Relaxed structures: GeS2

In GeS2, every S atom was replaced by O, Se or Te. Each began in the structure of GeS2, and the atoms and the lattice relaxed within its symmetry.

GeO2 (P42/nmc), relaxed in PBE+D3(BJ) (GPAW) (doubtful):
{"group": "P4_2/nmc", "origin": 2, "cell": {"a": 3.058, "c": 7.583}, "sites": [["Ge", "2a", 0.25, 0.75, 0.25], ["O", "4d", 0.25, 0.25, 0.1246]]}

GeSe2 (P42/nmc), relaxed in PBE+D3(BJ) (GPAW) (doubtful):
{"group": "P4_2/nmc", "origin": 2, "cell": {"a": 3.702, "c": 10.982}, "sites": [["Ge", "2a", 0.25, 0.75, 0.25], ["Se", "4d", 0.25, 0.25, 0.1101]]}

GeTe2 (P42/nmc), relaxed in PBE+D3(BJ) (GPAW):
{"group": "P4_2/nmc", "origin": 2, "cell": {"a": 4.125, "c": 10.786}, "sites": [["Ge", "2a", 0.25, 0.75, 0.25], ["Te", "4d", 0.25, 0.25, 0.0938]]}

GeSe2 (P42/nmc), held on the lattice of GeS2, relaxed in PBE+D3(BJ) (GPAW):
{"group": "P4_2/nmc", "origin": 2, "cell": {"a": 3.489, "c": 10.83}, "sites": [["Ge", "2a", 0.25, 0.75, 0.25], ["Se", "4d", 0.25, 0.25, 0.1045]]}
